Relaxed structures: NaLaNiWO6

In NaLaNiWO6, one Na atom in 4 was replaced by Ca, Mn or Pb. All runs used one cell of 40 atoms, in which the atoms and the lattice relaxed.

NaLaNiWO6 (P21/m), spin-polarized, relaxed in r2SCAN:
{"group": "P2_1/m", "cell": {"a": 5.516, "b": 5.488, "c": 7.823, "beta": 90.25}, "sites": [["La", "2e", 0.2512, 0.75, 0.9989], ["Na", "2e", 0.2357, 0.75, 0.5], ["Ni", "2e", 0.2521, 0.25, 0.2525], ["O", "2e", 0.1782, 0.25, 0.9937], ["O", "2e", 0.3304, 0.25, 0.5052], ["O", "4f", 0.0132, 0.0053, 0.7201], ["O", "4f", 0.4917, 0.0092, 0.7982], ["W", "2e", 0.2491, 0.25, 0.7286]]}

NaLaNiWO6 (P21/m), spin-polarized, relaxed in HSE06:
{"group": "P2_1/m", "cell": {"a": 5.517, "b": 5.493, "c": 7.836, "beta": 90.33}, "sites": [["La", "2e", 0.2522, 0.75, 0.9983], ["Na", "2e", 0.2358, 0.75, 0.5005], ["Ni", "2e", 0.2526, 0.25, 0.2523], ["O", "2e", 0.1754, 0.25, 0.9932], ["O", "2e", 0.3304, 0.25, 0.5085], ["O", "4f", 0.0152, 0.0063, 0.7205], ["O", "4f", 0.4905, 0.0106, 0.8004], ["W", "2e", 0.2484, 0.25, 0.7302]]}

Ca substituting for Na in NaLaNiWO6 (P21/m), 1 in 4, spin-polarized, relaxed in r2SCAN:
40
Lattice="-5.5285 5.5037 -0.0101 5.5285 5.5037 0.0101 0.0213 5.5037 -7.8296" pbc="T T T"
La -1.384 12.384 -7.821
La 4.144 12.382 -7.811
O -0.938 15.135 -7.771
O -0.931 9.631 -7.742
O -2.7 8.297 -6.256
O 2.803 8.315 -6.266
O 2.803 10.948 -6.266
O -2.7 10.966 -6.256
Ni 1.398 6.883 -5.839
Ni 1.398 12.38 -5.839
W -1.399 9.631 -5.715
W 4.178 9.631 -5.725
O -0.08 5.488 -5.603
O -0.08 13.775 -5.603
O -0.04 8.31 -5.548
O -0.04 10.953 -5.548
O -1.866 9.631 -3.96
O 3.621 9.631 -3.968
Na 1.29 4.128 -3.926
O -3.639 6.81 -3.871
Na -1.278 6.866 -3.91
O 1.89 6.949 -3.861
Ca 1.282 9.631 -3.939
Na -1.278 12.397 -3.91
O 0.129 8.272 -2.266
O 0.129 10.991 -2.266
O 0.093 2.717 -2.232
O 0.093 5.538 -2.232
W -4.133 6.892 -2.117
W 1.396 6.867 -2.107
Ni -1.372 4.128 -1.996
Ni -1.388 9.631 -1.991
O -2.797 5.545 -1.562
O 2.733 5.559 -1.565
O -2.796 8.2 -1.575
O 2.731 8.214 -1.552
O 0.945 1.356 -0.072
O 0.945 6.9 -0.072
La -4.132 4.128 -0.023
La 1.395 4.128 -0.008

Ca substituting for Na in NaLaNiWO6 (P21/m), 1 in 4, spin-polarized, relaxed in PBEsol:
40
Lattice="-5.5117 5.4668 -0.0057 5.5117 5.4668 0.0057 0.0273 5.4668 -7.7751" pbc="T T T"
La -1.374 12.301 -7.77
La 4.137 12.3 -7.765
O -0.919 9.567 -7.696
O -0.931 15.034 -7.721
O -2.686 8.235 -6.222
O 2.805 8.253 -6.237
O -2.686 10.899 -6.222
O 2.805 10.881 -6.237
Ni 1.401 6.834 -5.81
Ni 1.401 12.299 -5.81
W -1.381 9.567 -5.682
W 4.175 9.567 -5.695
O -0.059 5.453 -5.57
O -0.059 13.68 -5.57
O -0.021 8.248 -5.517
O -0.021 10.886 -5.517
Na 1.302 4.1 -3.898
O -3.637 6.761 -3.851
Na -1.281 6.821 -3.882
O -1.844 9.567 -3.92
Ca 1.276 9.567 -3.908
O 3.612 9.567 -3.939
Na -1.281 12.313 -3.882
O 1.875 6.906 -3.845
O 0.076 2.702 -2.211
O 0.076 5.498 -2.211
O 0.123 8.228 -2.237
O 0.123 10.906 -2.237
W -4.125 6.845 -2.091
W 1.387 6.822 -2.086
Ni -1.369 4.1 -1.965
Ni -1.383 9.567 -1.969
O -2.789 8.152 -1.555
O -2.786 5.503 -1.536
O 2.723 5.515 -1.549
O 2.726 8.164 -1.531
O 0.942 1.349 -0.066
O 0.942 6.851 -0.066
La -4.12 4.1 -0.018
La 1.391 4.1 -0.007

Ca substituting for Na in NaLaNiWO6 (P21/m), 1 in 4, spin-polarized, relaxed in HSE06:
40
Lattice="-5.5215 5.5196 -0.0027 5.5215 5.5196 0.0027 0.0317 5.5196 -7.8306" pbc="T T T"
La -1.376 12.441 -7.786
La 4.145 12.398 -7.784
O -0.899 15.179 -7.816
O -0.924 9.659 -7.738
O 2.782 8.325 -6.293
O 2.782 10.994 -6.293
O -2.679 8.334 -6.249
O -2.679 10.985 -6.249
Ni 1.408 6.904 -5.85
W 4.195 9.659 -5.758
Ni 1.408 12.415 -5.85
W -1.378 9.659 -5.714
O -0.098 5.557 -5.634
O -0.033 8.351 -5.566
O -0.033 10.967 -5.566
O -0.098 13.761 -5.634
O -1.842 9.659 -3.976
Ca 1.355 9.659 -3.96
Na 1.246 4.14 -3.947
Na -1.28 6.81 -3.924
Na 4.242 6.989 -3.921
O 3.623 9.659 -3.936
O -3.655 6.842 -3.842
O 1.866 6.957 -3.84
O 0.143 8.286 -2.258
O 0.143 11.032 -2.258
O 0.109 2.71 -2.199
O 0.109 5.57 -2.199
W -4.126 6.905 -2.099
W 1.396 6.894 -2.096
Ni -1.363 4.14 -2.002
Ni -1.383 9.659 -1.988
O 2.729 5.587 -1.566
O -2.792 8.212 -1.569
O -2.797 5.576 -1.545
O 2.724 8.223 -1.542
O 0.952 1.353 -0.074
O 0.952 6.926 -0.074
La -4.124 4.14 -0.011
La 1.406 4.14 -0.004

Mn substituting for Na in NaLaNiWO6 (P21/m), 1 in 4, spin-polarized, relaxed in r2SCAN:
40
Lattice="-5.4946 5.5068 -0.0155 5.4946 5.5068 0.0155 0.0135 5.5068 -7.8036" pbc="T T T"
La -1.374 12.394 -7.797
La 4.12 12.387 -7.781
O -0.93 9.637 -7.695
O -0.91 15.144 -7.739
O 2.771 8.302 -6.299
O 2.771 10.972 -6.299
O -2.664 8.302 -6.218
O -2.664 10.972 -6.218
Ni 1.384 6.872 -5.806
Ni 1.384 12.402 -5.806
W -1.382 9.637 -5.672
W 4.072 9.637 -5.671
O -0.139 5.477 -5.51
O 0.014 8.337 -5.469
O 0.014 10.937 -5.469
O -0.139 13.797 -5.51
O 3.312 9.637 -3.978
Na 1.275 4.13 -3.915
O 1.917 6.795 -3.863
Na -1.248 6.912 -3.888
O -3.577 6.972 -3.879
O -1.878 9.637 -3.931
Mn 1.116 9.637 -3.9
Na -1.248 12.362 -3.888
O 0.197 8.314 -2.402
O 0.197 10.959 -2.402
O 0.07 2.693 -2.185
O 0.07 5.568 -2.185
W -4.075 6.9 -2.142
W 1.419 6.867 -2.127
Ni -1.398 4.13 -2.017
Ni -1.351 9.637 -1.99
O -2.753 5.57 -1.572
O -2.761 8.211 -1.555
O 2.742 8.197 -1.556
O 2.734 5.556 -1.54
O 0.94 1.282 -0.074
O 0.94 6.978 -0.074
La -4.086 4.13 -0.035
La 1.386 4.13 -0.018

Mn substituting for Na in NaLaNiWO6 (P21/m), 1 in 4, spin-polarized, relaxed in PBEsol:
40
Lattice="-5.4677 5.4705 -0.0166 5.4677 5.4705 0.0166 0.0118 5.4705 -7.757" pbc="T T T"
La -1.368 12.306 -7.753
La 4.099 12.311 -7.737
O -0.904 15.044 -7.693
O -0.927 9.573 -7.641
O 2.75 8.237 -6.285
O 2.75 10.91 -6.285
O -2.655 8.242 -6.187
O -2.655 10.905 -6.187
Ni 1.377 6.819 -5.776
Ni 1.377 12.328 -5.776
W 4.048 9.573 -5.652
W -1.365 9.573 -5.635
O -0.137 5.449 -5.475
O -0.137 13.698 -5.475
O 0.032 8.275 -5.436
O 0.032 10.872 -5.436
O 3.25 9.573 -3.97
Na 1.267 4.103 -3.895
O 1.897 6.734 -3.85
O -3.571 6.943 -3.867
Na -1.249 6.859 -3.858
O -1.864 9.573 -3.888
Mn 1.106 9.573 -3.871
Na -1.249 12.287 -3.858
O 0.198 8.274 -2.388
O 0.198 10.873 -2.388
O 0.053 2.68 -2.152
O 0.053 5.525 -2.152
W 1.412 6.823 -2.107
W -4.056 6.854 -2.124
Ni -1.385 4.103 -1.997
Ni -1.344 9.573 -1.971
O -2.724 5.527 -1.564
O 2.723 5.515 -1.519
O 2.744 8.149 -1.547
O -2.744 8.161 -1.536
O 0.939 1.257 -0.075
O 0.939 6.949 -0.075
La -4.053 4.103 -0.04
La 1.378 4.103 -0.019

Mn substituting for Na in NaLaNiWO6 (P21/m), 1 in 4, spin-polarized, relaxed in HSE06:
40
Lattice="-5.4985 5.5127 -0.0101 5.4985 5.5127 0.0101 0.0212 5.5127 -7.81" pbc="T T T"
La -1.377 12.414 -7.806
La 4.121 12.393 -7.796
O -0.928 9.647 -7.734
O -0.904 15.16 -7.731
O 2.792 8.323 -6.303
O 2.792 10.971 -6.303
O -2.652 8.322 -6.242
O -2.652 10.972 -6.242
Ni 1.392 6.883 -5.806
Ni 1.392 12.411 -5.806
W -1.369 9.647 -5.704
W 4.092 9.647 -5.677
O -0.139 5.466 -5.512
O 0.005 8.35 -5.532
O 0.005 10.944 -5.532
O -0.139 13.828 -5.512
O -1.841 9.647 -3.975
O 3.355 9.647 -3.992
Na 1.316 4.135 -3.893
O 1.917 6.789 -3.857
Na -1.26 6.94 -3.885
O -3.581 6.993 -3.867
Mn 1.121 9.647 -3.877
Na -1.26 12.355 -3.885
O 0.197 8.33 -2.43
O 0.197 10.964 -2.43
O 0.077 2.695 -2.162
O 0.077 5.574 -2.162
W -4.091 6.907 -2.121
W 1.408 6.875 -2.111
Ni -1.396 4.135 -1.981
Ni -1.351 9.647 -1.986
O -2.764 5.579 -1.561
O 2.735 8.203 -1.551
O 2.739 5.557 -1.518
O -2.759 8.225 -1.528
O 0.922 1.255 -0.061
O 0.922 7.014 -0.061
La -4.09 4.135 -0.044
La 1.4 4.135 -0.025

Pb substituting for Na in NaLaNiWO6 (P21/m), 1 in 4, spin-polarized, relaxed in r2SCAN:
40
Lattice="-5.557 5.5196 -0.0097 5.557 5.5196 0.0097 0.0221 5.5196 -7.8587" pbc="T T T"
La -1.379 6.905 -7.848
O -0.959 9.659 -7.799
La 1.411 9.659 -7.814
La -1.379 12.414 -7.848
O -0.944 15.179 -7.805
O -2.739 8.331 -6.308
O 2.847 8.338 -6.259
O -2.739 10.988 -6.308
O 2.847 10.98 -6.259
Ni 1.411 6.903 -5.863
Ni 1.411 12.416 -5.863
W -1.443 9.659 -5.762
W 4.245 9.659 -5.773
O -0.047 5.504 -5.68
O -0.099 8.307 -5.651
O -0.099 11.012 -5.651
O -0.047 13.815 -5.68
O -1.869 9.659 -3.995
O 3.822 9.659 -3.982
Na 1.289 4.14 -3.941
O -3.68 6.912 -3.867
Na -1.289 6.864 -3.931
O 1.877 6.887 -3.857
Pb 1.316 9.659 -3.922
Na -1.289 12.454 -3.931
O 0.09 2.747 -2.209
O 0.09 5.532 -2.209
O 0.099 8.25 -2.216
O 0.099 11.069 -2.216
W 1.402 6.841 -2.088
W -4.155 6.958 -2.098
Ni -1.379 4.14 -1.983
Ni -1.41 9.659 -1.996
O -2.822 5.576 -1.586
O 2.735 8.223 -1.576
O 2.739 5.555 -1.539
O -2.818 8.244 -1.549
O 0.961 1.391 -0.064
O 0.961 6.888 -0.064
La 1.396 9.659 -0.043

Pb substituting for Na in NaLaNiWO6 (P21/m), 1 in 4, spin-polarized, relaxed in PBEsol:
40
Lattice="-5.5418 5.4845 -0.0044 5.5418 5.4845 0.0044 0.0294 5.4845 -7.7993" pbc="T T T"
La -1.368 6.861 -7.791
La 1.416 9.598 -7.757
La -1.368 12.335 -7.791
O -0.938 15.082 -7.756
O -0.943 9.598 -7.74
O -2.724 8.271 -6.267
O -2.724 10.925 -6.267
O 2.849 8.279 -6.227
O 2.849 10.916 -6.227
Ni 1.417 6.858 -5.833
Ni 1.417 12.338 -5.833
O -0.026 5.474 -5.65
W -1.424 9.598 -5.724
W 4.243 9.598 -5.742
O -0.026 13.722 -5.65
O -0.08 8.248 -5.609
O -0.08 10.948 -5.609
Na 1.301 4.113 -3.912
Na -1.29 6.825 -3.901
O -1.844 9.598 -3.95
Pb 1.327 9.598 -3.904
O 3.816 9.598 -3.948
Na -1.29 12.371 -3.901
O -3.683 6.85 -3.844
O 1.858 6.861 -3.84
O 0.074 2.73 -2.192
O 0.074 5.497 -2.192
O 0.091 8.206 -2.175
O 0.091 10.99 -2.175
W 1.392 6.802 -2.066
W -4.15 6.909 -2.071
Ni -1.377 4.113 -1.956
Ni -1.403 9.598 -1.97
O -2.815 5.537 -1.55
O 2.731 5.515 -1.531
O -2.811 8.196 -1.536
O 2.726 8.174 -1.546
O 0.959 1.4 -0.056
O 0.959 6.827 -0.056
La 1.39 9.598 -0.04

Pb substituting for Na in NaLaNiWO6 (P21/m), 1 in 4, spin-polarized, relaxed in HSE06:
40
Lattice="-5.5598 5.5209 -0.0048 5.5598 5.5209 0.0048 0.029 5.5209 -7.8628" pbc="T T T"
La -1.378 12.428 -7.856
La 4.181 12.416 -7.852
O -0.961 9.662 -7.813
La 1.429 9.662 -7.827
O -0.932 15.183 -7.806
O -2.726 8.342 -6.317
O 2.864 8.35 -6.273
O -2.726 10.982 -6.317
O 2.864 10.974 -6.273
Ni 1.416 6.911 -5.866
Ni 1.416 12.412 -5.866
W -1.431 9.662 -5.794
W 4.252 9.662 -5.775
O -0.054 5.494 -5.693
O -0.095 8.321 -5.699
O -0.095 11.002 -5.699
O -0.054 13.829 -5.693
O -1.818 9.662 -4.033
O 3.854 9.662 -4.001
Na 1.321 4.141 -3.92
O -3.683 6.924 -3.857
Na -1.3 6.894 -3.915
O 1.876 6.879 -3.852
Pb 1.287 9.662 -3.901
Na -1.3 12.43 -3.915
O 0.101 8.267 -2.261
O 0.101 11.056 -2.261
O 0.095 2.742 -2.163
O 0.095 5.539 -2.163
W 1.396 6.842 -2.072
W -4.164 6.96 -2.076
Ni -1.389 4.141 -1.969
Ni -1.414 9.662 -1.991
O -2.827 5.581 -1.579
O 2.733 8.221 -1.574
O 2.747 5.546 -1.514
O -2.813 8.256 -1.519
O 0.952 1.351 -0.051
O 0.952 6.931 -0.051
La 1.393 9.662 -0.058
